Crystal record: CsLuSeS (P2/m)

This crystal was modelled from KLuS2 (R-3m) by replacing K by Cs, then making a 1 + 1 superlattice of S and Se (10-10) planes.

Method
We optimised the atoms and lattice with plane-wave r2SCAN in VASP, keeping the symmetry. We then ran the hybrid HSE06@PBE (GPAW) on the result. For comparison we relaxed it with PBEsol (GPAW).

Computing times, on virtual CPUs of a shared Intel Xeon server
Method | k-points | One run
r2SCAN (VASP) | 6×4×3 | not given
r2SCAN (GPAW) | 6×4×3 | 11 min on 8 CPUs
PBEsol (GPAW) | 6×4×3 | 4.8 min on 2 CPUs
LAK (VASP) | 6×4×3 | not given
HSE06@PBE (GPAW) | 3×2×2 | 2 min on 2 CPUs
One run is the wall time to compute the 8-atom cell from scratch, at fixed geometry with those k-points, plus any analysis of its bands, orbitals and charges, which differs between methods.

The formation energy's elemental references include the S8 molecule.

Properties
Method | Band gap (eV) | Formation energy (eV/atom) | Volume per atom (Å³) | Harmonic-mean hole mass (m_e)
r2SCAN | 2.21 | −2.010 | 29.71 | 0.47
HSE06@PBE | 2.78 | n/a | n/a | n/a
PBEsol | 1.63 | −1.757 | 28.49 | 0.41

In r2SCAN the gap is nearly direct in this ordered cell; the valence edge is mainly Se p and S p; the conduction edge is mainly Lu d. BLYP in the program VASP disagrees on the volume per atom, giving 31.99 Å³.

Stability
At 0 K, the machine-learned potential SevenNet-l3i5 finds no imaginary vibration in a supercell of 16 atoms.

Structure
The crystal is monoclinic (P2/m). Its primitive cell in JSON:
{"lattice_angstrom": [[0.0, 4.0866, 0.0], [-0.0043, 0.0, 7.074], [8.2218, 0.0, -2.363]], "species": ["Se", "Se", "S", "S", "Cs", "Cs", "Lu", "Lu"], "fractional": [[0.0, 0.2287, 0.6878], [0.0, 0.7713, 0.3122], [0.5, 0.7252, 0.6721], [0.5, 0.2748, 0.3279], [0.0, 0.0, 0.0], [0.5, 0.5, 0.0], [0.0, 0.5, 0.5], [0.5, 0.0, 0.5]]}